Relaxed structures: Y3Sc7

Films of Y3Sc7 were cut with (100) or (110) faces. Each has the bulk's composition, and bare surfaces. Indices refer to the conventional cell of the ordered crystal (C2/m). On the cubic axes of the simpler crystal in which Sc and Y aren't told apart, (100) is of the type {110} and (110) is of the type {511}. The in-plane lattice was held at the bulk's, and all atoms relaxed.

The (100) surface of Y3Sc7 (C2/m), 8.3 Å film, relaxed in r2SCAN:
10
Lattice="4.7879 0 0 0 6.7604 0 0 0 19.6128" pbc="T T F"
Y 2.394 5.136 6.471
Sc 2.394 1.756 6.604
Sc 0 0.065 8.158
Sc 0 3.443 8.159
Y 2.394 1.751 9.806
Sc 2.394 5.132 9.806
Sc 0 0.06 11.454
Sc 0 3.438 11.455
Sc 2.394 1.746 13.009
Y 2.394 5.127 13.142

The (100) surface of Y3Sc7 (C2/m), 8.3 Å film, relaxed in PBEsol:
10
Lattice="4.6851 0 0 0 6.623 0 0 0 19.6128" pbc="T T F"
Y 2.343 5.026 6.527
Sc 2.343 1.715 6.665
Sc 0 0.06 8.199
Sc 0 3.37 8.199
Y 2.343 1.716 9.806
Sc 2.343 5.027 9.806
Sc 0 0.062 11.414
Sc 0 3.371 11.414
Sc 2.343 1.717 12.947
Y 2.343 5.028 13.085

The (110) surface of Y3Sc7 (C2/m), 9.0 Å film, relaxed in r2SCAN:
20
Lattice="6.7604 -0.011 0 -1.7656 8.7842 0 0 0 21.1315" pbc="T T F"
Sc -0.034 7.85 6.676
Sc 3.353 7.867 6.663
Y 3.267 4.382 7.253
Sc -0.133 4.716 7.542
Y 0.092 1.392 8.318
Sc 3.456 1.235 8.509
Y 1.614 6.829 9.108
Sc 5.019 6.843 9.109
Sc 4.991 3.626 10.031
Sc 1.632 3.594 10.078
Sc 1.763 0.274 11.101
Sc 5.122 0.306 11.053
Sc -0.031 5.841 12.023
Y 3.374 5.855 12.024
Sc 3.298 2.665 12.623
Y -0.098 2.519 12.814
Sc 5.121 7.968 13.59
Y 1.721 8.302 13.879
Sc 1.636 4.817 14.469
Sc 5.022 4.834 14.455

The (110) surface of Y3Sc7 (C2/m), 9.0 Å film, relaxed in PBEsol:
20
Lattice="6.623 0 0 -1.7158 8.5983 0 0 0 21.1315" pbc="T T F"
Sc -0.053 7.639 6.724
Sc 3.277 7.68 6.719
Y 3.262 4.343 7.321
Sc -0.076 4.566 7.591
Y 0.032 1.32 8.362
Sc 3.337 1.214 8.484
Y 1.601 6.686 9.151
Sc 4.926 6.683 9.154
Sc 1.644 3.498 10.091
Sc 4.919 3.53 10.065
Sc 4.979 0.332 11.041
Sc 1.704 0.299 11.067
Sc -0.019 5.745 11.977
Y 3.306 5.741 11.98
Sc 3.286 2.615 12.647
Y -0.032 2.509 12.769
Sc 4.983 7.861 13.54
Y 1.646 8.084 13.811
Sc 1.63 4.748 14.412
Sc 4.96 4.788 14.407
